Relaxed structures: HgIn2Se2Te2

In HgIn2Se2Te2, one In atom in 10 (site 1 of 2) was replaced by Zn or Ga. All runs used one cell of 35 atoms, in which the atoms and the lattice relaxed.

HgIn2Se2Te2 (C2), relaxed in r2SCANh+SOC (our DFT code):
{"group": "C2", "cell": {"a": 8.589, "b": 11.98, "c": 6.161, "beta": 133.92}, "sites": [["Hg", "2a", 0, 0.9985, 0], ["In", "2a", 0, 0.5047, 0], ["In", "2b", 0, 0.7402, 0.5], ["Se", "4c", 0.2471, 0.1331, 0.9861], ["Te", "4c", 0.2182, 0.3604, 0.4929]]}

Zn substituting for In (site 1 of 2) in HgIn2Se2Te2 (C2), 1 in 10, relaxed in r2SCAN (our DFT code):
{"group": "C2", "cell": {"a": 19.35, "b": 11.966, "c": 13.556, "beta": 133.77}, "sites": [["Hg", "2a", 0, 0.3978, 0], ["Hg", "4c", 0.1004, 0.9025, 0.807], ["Hg", "4c", 0.2043, 0.3944, 0.6026], ["In", "2b", 0, 0.6401, 0.5], ["In", "4c", 0.0985, 0.1365, 0.2969], ["In", "4c", 0.0997, 0.4039, 0.8004], ["In", "4c", 0.1983, 0.6425, 0.1012], ["In", "4c", 0.2001, 0.9049, 0.6006], ["Se", "4c", 0.0447, 0.5343, 0.8903], ["Se", "4c", 0.052, 0.0293, 0.9134], ["Se", "4c", 0.1464, 0.0341, 0.6931], ["Se", "4c", 0.1541, 0.5319, 0.7078], ["Se", "4c", 0.2445, 0.5349, 0.4893], ["Te", "4c", 0.0427, 0.2583, 0.4093], ["Te", "4c", 0.0579, 0.76, 0.3897], ["Te", "4c", 0.1332, 0.7686, 0.1961], ["Te", "4c", 0.1589, 0.258, 0.1907], ["Te", "4c", 0.2422, 0.258, 0.01], ["Zn", "2a", 0, 0.9102, 0]]}

Zn substituting for In (site 1 of 2) in HgIn2Se2Te2 (C2), 1 in 10, relaxed in PBEsol (our DFT code):
{"group": "C2", "cell": {"a": 18.983, "b": 11.831, "c": 13.324, "beta": 133.76}, "sites": [["Hg", "2a", 0, 0.399, 0], ["Hg", "4c", 0.1012, 0.9043, 0.8063], ["Hg", "4c", 0.2031, 0.3972, 0.6015], ["In", "2b", 0, 0.6399, 0.5], ["In", "4c", 0.0986, 0.1368, 0.2967], ["In", "4c", 0.0994, 0.4019, 0.8], ["In", "4c", 0.1976, 0.6424, 0.1006], ["In", "4c", 0.2006, 0.9038, 0.6003], ["Se", "4c", 0.0395, 0.5367, 0.884], ["Se", "4c", 0.0564, 0.0315, 0.9189], ["Se", "4c", 0.1421, 0.0372, 0.6874], ["Se", "4c", 0.1587, 0.5349, 0.7139], ["Se", "4c", 0.2394, 0.5382, 0.4839], ["Te", "4c", 0.0423, 0.2542, 0.4142], ["Te", "4c", 0.0579, 0.7573, 0.3847], ["Te", "4c", 0.1326, 0.7669, 0.2], ["Te", "4c", 0.1596, 0.2547, 0.1861], ["Te", "4c", 0.242, 0.2545, 0.0143], ["Zn", "2a", 0, 0.9089, 0]]}

Zn substituting for In (site 1 of 2) in HgIn2Se2Te2 (C2), 1 in 10, relaxed in HSE06 (VASP):
{"group": "C2", "cell": {"a": 19.288, "b": 11.994, "c": 13.498, "beta": 133.58}, "sites": [["Hg", "2a", 0, 0.398, 0], ["Hg", "4c", 0.1002, 0.9026, 0.8062], ["Hg", "4c", 0.204, 0.3951, 0.6029], ["In", "2b", 0, 0.6398, 0.5], ["In", "4c", 0.0984, 0.1367, 0.2969], ["In", "4c", 0.0997, 0.4032, 0.8004], ["In", "4c", 0.1986, 0.6422, 0.1015], ["In", "4c", 0.2002, 0.9042, 0.6005], ["Se", "4c", 0.0457, 0.5339, 0.8915], ["Se", "4c", 0.0516, 0.0297, 0.9118], ["Se", "4c", 0.1471, 0.0335, 0.6937], ["Se", "4c", 0.1533, 0.5319, 0.7071], ["Se", "4c", 0.2456, 0.5344, 0.4909], ["Te", "4c", 0.0428, 0.2591, 0.4094], ["Te", "4c", 0.0578, 0.7605, 0.3896], ["Te", "4c", 0.1344, 0.7681, 0.1978], ["Te", "4c", 0.1587, 0.2587, 0.1906], ["Te", "4c", 0.2425, 0.2588, 0.0102], ["Zn", "2a", 0, 0.9094, 0]]}

Ga substituting for In (site 1 of 2) in HgIn2Se2Te2 (C2), 1 in 10, relaxed in r2SCAN (our DFT code):
{"group": "C2", "cell": {"a": 19.396, "b": 11.963, "c": 13.601, "beta": 133.75}, "sites": [["Ga", "2a", 0, 0.9069, 0], ["Hg", "2a", 0, 0.3981, 0], ["Hg", "4c", 0.1016, 0.8994, 0.8034], ["Hg", "4c", 0.2014, 0.3963, 0.5997], ["In", "2b", 0, 0.641, 0.5], ["In", "4c", 0.0986, 0.4037, 0.7979], ["In", "4c", 0.1004, 0.1375, 0.2974], ["In", "4c", 0.196, 0.6427, 0.0957], ["In", "4c", 0.2002, 0.906, 0.6012], ["Se", "4c", 0.0434, 0.5336, 0.8879], ["Se", "4c", 0.0503, 0.0263, 0.9135], ["Se", "4c", 0.1489, 0.0363, 0.6964], ["Se", "4c", 0.1533, 0.5324, 0.7069], ["Se", "4c", 0.2447, 0.535, 0.4893], ["Te", "4c", 0.0431, 0.256, 0.4087], ["Te", "4c", 0.058, 0.7615, 0.3912], ["Te", "4c", 0.1337, 0.7689, 0.1958], ["Te", "4c", 0.1592, 0.2592, 0.1908], ["Te", "4c", 0.2404, 0.2585, 0.0078]]}

Ga substituting for In (site 1 of 2) in HgIn2Se2Te2 (C2), 1 in 10, relaxed in PBEsol (our DFT code):
{"group": "C2", "cell": {"a": 19.091, "b": 11.804, "c": 13.392, "beta": 133.82}, "sites": [["Ga", "2a", 0, 0.9057, 0], ["Hg", "2a", 0, 0.3994, 0], ["Hg", "4c", 0.1013, 0.901, 0.8034], ["Hg", "4c", 0.201, 0.3988, 0.5995], ["In", "2b", 0, 0.6419, 0.5], ["In", "4c", 0.0987, 0.4026, 0.7981], ["In", "4c", 0.1006, 0.1384, 0.2983], ["In", "4c", 0.1962, 0.6431, 0.0957], ["In", "4c", 0.2001, 0.9046, 0.6012], ["Se", "4c", 0.0391, 0.536, 0.8828], ["Se", "4c", 0.0543, 0.0288, 0.918], ["Se", "4c", 0.1444, 0.0385, 0.6913], ["Se", "4c", 0.1577, 0.5353, 0.7123], ["Se", "4c", 0.2402, 0.5375, 0.4837], ["Te", "4c", 0.0427, 0.2532, 0.4137], ["Te", "4c", 0.0586, 0.7579, 0.3866], ["Te", "4c", 0.1335, 0.766, 0.2004], ["Te", "4c", 0.1596, 0.2557, 0.1864], ["Te", "4c", 0.2401, 0.2553, 0.0124]]}

Ga substituting for In (site 1 of 2) in HgIn2Se2Te2 (C2), 1 in 10, relaxed in HSE06 (VASP):
{"group": "C2", "cell": {"a": 19.367, "b": 11.983, "c": 13.554, "beta": 133.65}, "sites": [["Ga", "2a", 0, 0.9064, 0], ["Hg", "2a", 0, 0.3982, 0], ["Hg", "4c", 0.1013, 0.8995, 0.8032], ["Hg", "4c", 0.2015, 0.3967, 0.6], ["In", "2b", 0, 0.641, 0.5], ["In", "4c", 0.0987, 0.4033, 0.7981], ["In", "4c", 0.1006, 0.1378, 0.2976], ["In", "4c", 0.1963, 0.6426, 0.0959], ["In", "4c", 0.2001, 0.9055, 0.6011], ["Se", "4c", 0.0445, 0.5331, 0.8892], ["Se", "4c", 0.0494, 0.026, 0.912], ["Se", "4c", 0.1496, 0.0356, 0.6972], ["Se", "4c", 0.1524, 0.532, 0.706], ["Se", "4c", 0.2457, 0.5342, 0.4906], ["Te", "4c", 0.0434, 0.2569, 0.4087], ["Te", "4c", 0.0578, 0.7619, 0.3913], ["Te", "4c", 0.1343, 0.7692, 0.196], ["Te", "4c", 0.1589, 0.2598, 0.1907], ["Te", "4c", 0.2409, 0.2594, 0.008]]}

Ga substituting for In (site 1 of 2) in HgIn2Se2Te2 (C2), 1 in 10, relaxed in r2SCANh+SOC (our DFT code):
{"group": "C2", "cell": {"a": 19.302, "b": 11.948, "c": 13.542, "beta": 133.74}, "sites": [["Ga", "2a", 0, 0.9067, 0], ["Hg", "2a", 0, 0.3982, 0], ["Hg", "4c", 0.1016, 0.8996, 0.8035], ["Hg", "4c", 0.2016, 0.3967, 0.5998], ["In", "2b", 0, 0.6408, 0.5], ["In", "4c", 0.0986, 0.4036, 0.7979], ["In", "4c", 0.1004, 0.1374, 0.2975], ["In", "4c", 0.1961, 0.6424, 0.0958], ["In", "4c", 0.2001, 0.9058, 0.6011], ["Se", "4c", 0.0435, 0.533, 0.8884], ["Se", "4c", 0.0503, 0.0258, 0.913], ["Se", "4c", 0.1487, 0.0355, 0.6967], ["Se", "4c", 0.1533, 0.5318, 0.7065], ["Se", "4c", 0.2447, 0.5344, 0.4897], ["Te", "4c", 0.0438, 0.2569, 0.4093], ["Te", "4c", 0.0574, 0.762, 0.3907], ["Te", "4c", 0.1344, 0.7694, 0.1964], ["Te", "4c", 0.1586, 0.2598, 0.1904], ["Te", "4c", 0.2411, 0.2592, 0.0082]]}
